Relaxed structures: FePSe

A uniaxial stress strained FePSe along [001]. Positive strain is tensile. The atoms and the rest of the lattice relaxed, so that the only stress is the imposed one.

FePSe (P21/c), relaxed in HSE06 (VASP):
{"group": "P2_1/c", "cell": {"a": 5.651, "b": 5.68, "c": 5.721, "beta": 112.7}, "sites": [["Fe", "4e", 0.232, 0.5058, 0.7097], ["P", "4e", 0.3553, 0.6307, 0.1197], ["Se", "4e", 0.1634, 0.1243, 0.8133]]}

FePSe (P21/c), relaxed in PBEsol (GPAW):
{"group": "P2_1/c", "cell": {"a": 5.677, "b": 5.647, "c": 5.744, "beta": 112.83}, "sites": [["Fe", "4e", 0.2347, 0.5083, 0.7107], ["P", "4e", 0.3588, 0.636, 0.1174], ["Se", "4e", 0.1615, 0.1291, 0.8141]]}

FePSe (P21/c), -1.5% uniaxial strain along [001], relaxed in HSE06 (VASP):
{"group": "P2_1/c", "cell": {"a": 5.645, "b": 5.691, "c": 5.636, "beta": 112.23}, "sites": [["Fe", "4e", 0.2318, 0.506, 0.7099], ["P", "4e", 0.3569, 0.6313, 0.1205], ["Se", "4e", 0.1625, 0.1248, 0.8114]]}

FePSe (P21/c), -1.5% uniaxial strain along [001], relaxed in PBEsol (GPAW):
{"group": "P2_1/c", "cell": {"a": 5.67, "b": 5.661, "c": 5.657, "beta": 112.31}, "sites": [["Fe", "4e", 0.2346, 0.5085, 0.7108], ["P", "4e", 0.3603, 0.6366, 0.1184], ["Se", "4e", 0.1606, 0.1294, 0.8119]]}

FePSe (P21/c), -1.5% uniaxial strain along [001], relaxed in r2SCAN (VASP):
{"group": "P2_1/c", "cell": {"a": 5.701, "b": 5.694, "c": 5.68, "beta": 111.76}, "sites": [["Fe", "4e", 0.2357, 0.508, 0.7132], ["P", "4e", 0.359, 0.6334, 0.1208], ["Se", "4e", 0.1614, 0.1275, 0.8143]]}

FePSe (P21/c), -0.75% uniaxial strain along [001], relaxed in HSE06 (VASP):
{"group": "P2_1/c", "cell": {"a": 5.648, "b": 5.685, "c": 5.679, "beta": 112.47}, "sites": [["Fe", "4e", 0.2319, 0.5059, 0.7098], ["P", "4e", 0.3561, 0.631, 0.1201], ["Se", "4e", 0.163, 0.1246, 0.8124]]}

FePSe (P21/c), -0.75% uniaxial strain along [001], relaxed in PBEsol (GPAW):
{"group": "P2_1/c", "cell": {"a": 5.674, "b": 5.654, "c": 5.701, "beta": 112.57}, "sites": [["Fe", "4e", 0.2346, 0.5084, 0.7107], ["P", "4e", 0.3595, 0.6363, 0.1178], ["Se", "4e", 0.1611, 0.1293, 0.813]]}

FePSe (P21/c), -0.75% uniaxial strain along [001], relaxed in r2SCAN (VASP):
{"group": "P2_1/c", "cell": {"a": 5.704, "b": 5.688, "c": 5.723, "beta": 112.01}, "sites": [["Fe", "4e", 0.2357, 0.5079, 0.7132], ["P", "4e", 0.3583, 0.6331, 0.1205], ["Se", "4e", 0.1618, 0.1273, 0.8153]]}

FePSe (P21/c), +0.75% uniaxial strain along [001], relaxed in HSE06 (VASP):
{"group": "P2_1/c", "cell": {"a": 5.654, "b": 5.675, "c": 5.765, "beta": 112.93}, "sites": [["Fe", "4e", 0.2321, 0.5057, 0.7096], ["P", "4e", 0.3546, 0.6303, 0.1195], ["Se", "4e", 0.1637, 0.1241, 0.8142]]}

FePSe (P21/c), +0.75% uniaxial strain along [001], relaxed in PBEsol (GPAW):
{"group": "P2_1/c", "cell": {"a": 5.681, "b": 5.641, "c": 5.787, "beta": 113.08}, "sites": [["Fe", "4e", 0.2347, 0.5082, 0.7106], ["P", "4e", 0.3581, 0.6357, 0.117], ["Se", "4e", 0.1618, 0.129, 0.8151]]}

FePSe (P21/c), +0.75% uniaxial strain along [001], relaxed in r2SCAN (VASP):
{"group": "P2_1/c", "cell": {"a": 5.711, "b": 5.678, "c": 5.809, "beta": 112.51}, "sites": [["Fe", "4e", 0.2359, 0.5077, 0.7131], ["P", "4e", 0.3571, 0.6327, 0.1201], ["Se", "4e", 0.1624, 0.1271, 0.8171]]}

FePSe (P21/c), +1.5% uniaxial strain along [001], relaxed in HSE06 (VASP):
{"group": "P2_1/c", "cell": {"a": 5.657, "b": 5.67, "c": 5.807, "beta": 113.16}, "sites": [["Fe", "4e", 0.2322, 0.5056, 0.7096], ["P", "4e", 0.3539, 0.63, 0.1193], ["Se", "4e", 0.1641, 0.1239, 0.815]]}

FePSe (P21/c), +1.5% uniaxial strain along [001], relaxed in PBEsol (GPAW):
{"group": "P2_1/c", "cell": {"a": 5.685, "b": 5.635, "c": 5.83, "beta": 113.34}, "sites": [["Fe", "4e", 0.2348, 0.5081, 0.7106], ["P", "4e", 0.3575, 0.6355, 0.1167], ["Se", "4e", 0.1622, 0.1289, 0.816]]}

FePSe (P21/c), +1.5% uniaxial strain along [001], relaxed in r2SCAN (VASP):
{"group": "P2_1/c", "cell": {"a": 5.715, "b": 5.673, "c": 5.852, "beta": 112.76}, "sites": [["Fe", "4e", 0.236, 0.5076, 0.7132], ["P", "4e", 0.3566, 0.6326, 0.1201], ["Se", "4e", 0.1626, 0.127, 0.818]]}

FePSe (P21/c), +1.5% uniaxial strain along [001], other dimensions held, relaxed in HSE06 (VASP):
{"group": "P2_1/c", "cell": {"a": 5.664, "b": 5.68, "c": 5.807, "beta": 113.01}, "sites": [["Fe", "4e", 0.2323, 0.5056, 0.7096], ["P", "4e", 0.354, 0.6299, 0.1194], ["Se", "4e", 0.164, 0.1238, 0.815]]}

FePSe (P21/c), +1.5% uniaxial strain along [001], other dimensions held, relaxed in PBEsol (GPAW):
{"group": "P2_1/c", "cell": {"a": 5.69, "b": 5.647, "c": 5.83, "beta": 113.14}, "sites": [["Fe", "4e", 0.2349, 0.5081, 0.7107], ["P", "4e", 0.3577, 0.6354, 0.1167], ["Se", "4e", 0.1621, 0.1289, 0.8161]]}

FePSe (P21/c), +1.5% uniaxial strain along [001], other dimensions held, relaxed in r2SCAN (VASP):
{"group": "P2_1/c", "cell": {"a": 5.721, "b": 5.683, "c": 5.853, "beta": 112.59}, "sites": [["Fe", "4e", 0.2361, 0.5077, 0.7133], ["P", "4e", 0.3567, 0.6325, 0.1201], ["Se", "4e", 0.1626, 0.127, 0.818]]}
